Relaxed structures: Zr8CN7

One point defect at a time was put into Zr8CN7: N vacancy (site 2 of 4); N vacancy (site 3 of 4); N vacancy (site 4 of 4). The perfect cell has 32 atoms. Its lattice was held, and the atoms relaxed.

Zr8CN7 (P4/mmm), relaxed in r2SCAN:
{"group": "P4/mmm", "cell": {"a": 4.601, "c": 9.211}, "sites": [["C", "1d", 0.5, 0.5, 0.5], ["N", "1a", 0, 0, 0], ["N", "1b", 0, 0, 0.5], ["N", "1c", 0.5, 0.5, 0], ["N", "4i", 0, 0.5, 0.249], ["Zr", "2e", 0, 0.5, 0.5], ["Zr", "2f", 0, 0.5, 0], ["Zr", "2g", 0, 0, 0.2466], ["Zr", "2h", 0.5, 0.5, 0.2539]]}

Zr8CN7 (P4/mmm), relaxed in PBEsol:
{"group": "P4/mmm", "cell": {"a": 4.568, "c": 9.135}, "sites": [["C", "1d", 0.5, 0.5, 0.5], ["N", "1a", 0, 0, 0], ["N", "1b", 0, 0, 0.5], ["N", "1c", 0.5, 0.5, 0], ["N", "4i", 0, 0.5, 0.2493], ["Zr", "2e", 0, 0.5, 0.5], ["Zr", "2f", 0, 0.5, 0], ["Zr", "2g", 0, 0, 0.2477], ["Zr", "2h", 0.5, 0.5, 0.2522]]}

A neutral N vacancy (site 2 of 4) in Zr8CN7 (P4/mmm), 32-atom cell, relaxed in r2SCAN:
31
Lattice="-4.6013 4.6013 0 -4.6013 -4.6013 0 4.6013 0 9.211" pbc="T T T"
Zr -6.902 0 0.046
Zr -2.301 0 0.046
Zr -2.258 -2.301 2.316
N -6.902 0 2.294
Zr -4.601 0.041 2.286
N -2.301 0 2.294
Zr 0 -0.041 2.286
N -4.601 2.301 2.292
Zr -2.343 2.301 2.316
C -2.303 -2.301 4.612
Zr 0 -2.301 4.618
Zr -6.902 0 4.559
N -4.601 0.007 4.628
Zr -2.301 0 4.559
N 0 -0.007 4.628
C -2.298 2.301 4.612
Zr 0 2.301 4.674
Zr -2.294 -2.301 6.88
N 0 -2.301 6.919
Zr -4.601 0.006 6.926
N -2.301 0 6.928
Zr 0 -0.006 6.926
N 2.301 0 6.928
Zr -2.307 2.301 6.88
N 0 2.301 6.91
Zr 0 -2.301 9.172
N 0 0.012 9.194
N -2.29 2.301 9.192
Zr 0 2.301 9.195
N 2.29 2.301 9.192
N 0 4.589 9.194

A neutral N vacancy (site 2 of 4) in Zr8CN7 (P4/mmm), 32-atom cell, relaxed in PBEsol:
31
Lattice="-4.5675 4.5675 0 -4.5675 -4.5675 0 4.5675 0 9.1354" pbc="T T T"
Zr -6.851 0 0.035
Zr -2.284 0 0.035
Zr -2.226 -2.284 2.289
Zr 0 -0.057 2.272
N -6.851 0 2.276
N -2.284 0 2.276
Zr -4.568 0.057 2.272
N -4.568 2.284 2.279
Zr -2.341 2.284 2.289
Zr -6.851 0 4.53
Zr -2.284 0 4.53
C -2.292 -2.284 4.568
Zr 0 -2.284 4.588
N -4.568 0 4.581
N 0 0 4.581
C -2.276 2.284 4.568
Zr 0 2.284 4.643
Zr -2.279 -2.284 6.837
Zr -2.289 2.284 6.837
N 0 2.284 6.848
N 0 -2.284 6.861
Zr -4.568 0.004 6.866
N -2.284 0 6.865
Zr 0 -0.004 6.866
N 2.284 0 6.865
N -2.283 -2.284 9.126
Zr 0 -2.284 9.078
N -4.568 -0.002 9.128
N 0 0.002 9.128
N -2.284 2.284 9.126
Zr 0 2.284 9.114

A neutral N vacancy (site 3 of 4) in Zr8CN7 (P4/mmm), 32-atom cell, relaxed in r2SCAN:
{"group": "I4/mmm", "cell": {"a": 6.507, "c": 18.422}, "sites": [["C", "4c", 0, 0.5, 0], ["N", "2b", 0, 0, 0.5], ["N", "4d", 0, 0.5, 0.25], ["N", "4e", 0, 0, 0.2501], ["N", "16m", 0.2487, 0.2487, 0.3732], ["Zr", "4e", 0, 0, 0.1284], ["Zr", "4e", 0, 0, 0.3737], ["Zr", "8f", 0.25, 0.25, 0.25], ["Zr", "8g", 0, 0.5, 0.1215], ["Zr", "8h", 0.2458, 0.2458, 0.5]]}

A neutral N vacancy (site 3 of 4) in Zr8CN7 (P4/mmm), 32-atom cell, relaxed in PBEsol:
{"group": "I4/mmm", "cell": {"a": 6.459, "c": 18.271}, "sites": [["C", "4c", 0, 0.5, 0], ["N", "2b", 0, 0, 0.5], ["N", "4d", 0, 0.5, 0.25], ["N", "4e", 0, 0, 0.2499], ["N", "16m", 0.2496, 0.2496, 0.3738], ["Zr", "4e", 0, 0, 0.1289], ["Zr", "4e", 0, 0, 0.3735], ["Zr", "8f", 0.25, 0.25, 0.25], ["Zr", "8g", 0, 0.5, 0.1223], ["Zr", "8h", 0.2447, 0.2447, 0.5]]}

A neutral N vacancy (site 4 of 4) in Zr8CN7 (P4/mmm), 32-atom cell, relaxed in r2SCAN:
{"group": "I4/mmm", "cell": {"a": 6.507, "c": 18.422}, "sites": [["C", "4e", 0, 0, 0.249], ["N", "2b", 0, 0, 0.5], ["N", "4c", 0, 0.5, 0], ["N", "4d", 0, 0.5, 0.25], ["N", "16m", 0.2487, 0.2487, 0.3744], ["Zr", "4e", 0, 0, 0.1276], ["Zr", "4e", 0, 0, 0.3728], ["Zr", "8f", 0.25, 0.25, 0.25], ["Zr", "8g", 0, 0.5, 0.1212], ["Zr", "8h", 0.2459, 0.2459, 0.5]]}

A neutral N vacancy (site 4 of 4) in Zr8CN7 (P4/mmm), 32-atom cell, relaxed in PBEsol:
{"group": "I4/mmm", "cell": {"a": 6.459, "c": 18.271}, "sites": [["C", "4e", 0, 0, 0.2489], ["N", "2b", 0, 0, 0.5], ["N", "4c", 0, 0.5, 0], ["N", "4d", 0, 0.5, 0.25], ["N", "16m", 0.2496, 0.2496, 0.3748], ["Zr", "4e", 0, 0, 0.1278], ["Zr", "4e", 0, 0, 0.3733], ["Zr", "8f", 0.25, 0.25, 0.25], ["Zr", "8g", 0, 0.5, 0.1223], ["Zr", "8h", 0.2441, 0.2441, 0.5]]}
